Monoclinic YFe2O4 from first principles

The starting structure is Materials Project mp-19171.

VASP relaxed the atoms and the lattice in PBE+U, with PBE PAW potentials (O, Fe_pv, Y_sv), a 520 eV cutoff, Gaussian smearing of 0.05 eV, U = 5.3 eV on Fe d and 4×3×3 k-points along the computed cell's own vectors. r2SCAN was run once at that geometry, with no U, from the same starting spins. The spins are collinear and spin–orbit coupling is left out, so no moment has an orbital part. An atom's moment is the part within a sphere round it, so the atoms' moments needn't add up to the cell's. In a test, such moments on V to Ni lay typically 0.2 to 0.4 μB from measured ordered moments. In a test, a search of spin orders like the one below ended with antiparallel spins for three in four known antiferromagnets, and with parallel ones for seven in eight ferromagnets.

Computing times, on virtual CPUs of a shared Intel Xeon server
Method | k-points | Work | Runs | Total CPU time
PBE+U (VASP) | 4×3×3 | 1 cell of 28 atoms, relaxed | 15 | 58 h
r2SCAN (VASP) | 4×3×3 | 1 cell of 28 atoms, fixed geometry | 1 | 14 h
A total includes any relaxation, mostly from another method's geometry, and further runs for band edges, spin states, other properties or references, whose cells and meshes can differ.

The relaxed crystal lies within 0.1 Å of the higher symmetry C2/m. In a test of crystals so near a higher symmetry, about one in twenty had stopped over 1 meV per atom short of its minimum. The PBE+U formation energy is against the pure elements, each relaxed by the same method but with no U on Fe. It includes the fitted corrections of Wang et al. (2021) that the Materials Project uses: −0.687 eV for each O and −2.256 eV for each Fe. In a test on known compounds, such values lay typically 0.05 eV per atom from measured enthalpies, and over 0.18 in one case of ten. It doesn't show whether the crystal is stable against other compounds.

The crystal is monoclinic (C2). Its 28-atom cell in JSON:
{"lattice_angstrom": [[0.672, 0.0, -6.0603], [0.0, -6.9971, 0.0], [-8.5636, 1.7493, -0.1183]], "species": ["O", "O", "O", "O", "O", "O", "O", "O", "O", "O", "O", "O", "O", "O", "O", "O", "Fe", "Fe", "Fe", "Fe", "Fe", "Fe", "Fe", "Fe", "Y", "Y", "Y", "Y"], "fractional": [[0.2012, 0.5328, 0.1296], [0.675, 0.776, 0.1015], [0.7988, 0.968, 0.8704], [0.325, 0.7252, 0.8985], [0.1081, 0.9046, 0.6167], [0.5905, 0.6579, 0.6305], [0.8919, 0.5962, 0.3833], [0.4095, 0.8426, 0.3695], [0.2012, 0.0328, 0.1296], [0.675, 0.276, 0.1015], [0.7988, 0.468, 0.8704], [0.325, 0.2252, 0.8985], [0.1081, 0.4046, 0.6167], [0.5905, 0.1579, 0.6305], [0.8919, 0.0962, 0.3833], [0.4095, 0.3426, 0.3695], [0.1416, 0.9602, 0.8548], [0.3606, 0.7866, 0.1405], [0.6394, 0.7164, 0.8595], [0.8584, 0.5328, 0.1452], [0.1416, 0.4602, 0.8548], [0.3606, 0.2866, 0.1405], [0.6394, 0.2164, 0.8595], [0.8584, 0.0328, 0.1452], [0.7541, 0.8782, 0.5115], [0.2459, 0.6224, 0.4885], [0.7541, 0.3782, 0.5115], [0.2459, 0.1224, 0.4885]]}

Spin moments in μB, in the same order of atoms:
PBE+U: 0.00 0.03 0.00 −0.03 0.02 −0.10 0.02 0.10 0.00 −0.03 0.00 0.03 −0.02 0.10 −0.02 −0.10 3.72 4.23 −4.23 3.72 −3.72 −4.23 4.23 −3.72 0.01 0.00 −0.01 0.00
r2SCAN: 0.02 0.04 0.02 −0.04 0.07 −0.11 0.07 0.11 −0.02 −0.04 −0.02 0.04 −0.07 0.11 −0.07 −0.11 3.69 3.95 −3.95 3.68 −3.69 −3.95 3.95 −3.68 0.01 0.00 −0.01 0.00

Property | Method and value
Net spin moment of the 28-atom cell | PBE+U gives 0.00 μB, r2SCAN gives 0.00 μB
Formation energy | PBE+U gives −2.475 eV/atom
Volume | PBE+U gives 12.99 Å³ per atom

In PBE+U the state given has antiparallel spins that cancel, and a gap at the computed k-points. Its spins started with sizes of 5 μB on Fe. The cell was doubled to hold this order. The crystal was first relaxed from a start with parallel spins, and two other patterns of signs were then tried at that geometry. The lower lay 65 meV per atom of Fe below the first state, so it was relaxed in its turn and is the one given. The first had parallel spins, with a net moment of 36.00 μB for this cell. An order that wasn't tried may lie lower. The relaxation kept the symmetry of the atoms and their starting spins. Any distortions of under 0.02 Å were then averaged out. The crystal started in the space group C2/m and ended in C2. That change may belong to this one state at 0 K, and need not be seen in a sample.